Relaxed structures: CdIn2Se4

In strained CdIn2Se4, one Cd atom in 4 was replaced by Na or Al. All runs used one cell of 28 atoms, in which the atoms and the lattice normal to the strained plane relaxed.

CdIn2Se4 (P-42m), under +1% of biaxial strain in the (001) plane, relaxed in PBEsol (VASP):
{"group": "P-42m", "cell": {"a": 5.84, "c": 5.849}, "sites": [["Cd", "1a", 0, 0, 0], ["In", "2f", 0, 0.5, 0.5], ["Se", "4n", 0.276, 0.276, 0.2284]]}

Na substituting for Cd in CdIn2Se4 (P-42m), under +1% of biaxial strain in the (001) plane, 1 in 4, spin-polarized, relaxed in PBEsol (VASP):
{"group": "I-42m", "cell": {"a": 11.679, "c": 11.885}, "sites": [["Cd", "2b", 0, 0, 0.5], ["Cd", "4c", 0, 0.5, 0], ["In", "16j", 0.0037, 0.2513, 0.7498], ["Na", "2a", 0, 0, 0], ["Se", "8i", 0.1359, 0.1359, 0.3821], ["Se", "8i", 0.1452, 0.1452, 0.8801], ["Se", "16j", 0.1348, 0.3613, 0.1145]]}

Al substituting for Cd in CdIn2Se4 (P-42m), under +1% of biaxial strain in the (001) plane, 1 in 4, relaxed in PBEsol (VASP):
{"group": "I-42m", "cell": {"a": 11.679, "c": 11.55}, "sites": [["Al", "2a", 0, 0, 0], ["Cd", "2b", 0, 0, 0.5], ["Cd", "4c", 0, 0.5, 0], ["In", "16j", 0.0046, 0.2504, 0.2488], ["Se", "8i", 0.1268, 0.1268, 0.8939], ["Se", "8i", 0.1399, 0.1399, 0.3892], ["Se", "16j", 0.1368, 0.3577, 0.6132]]}
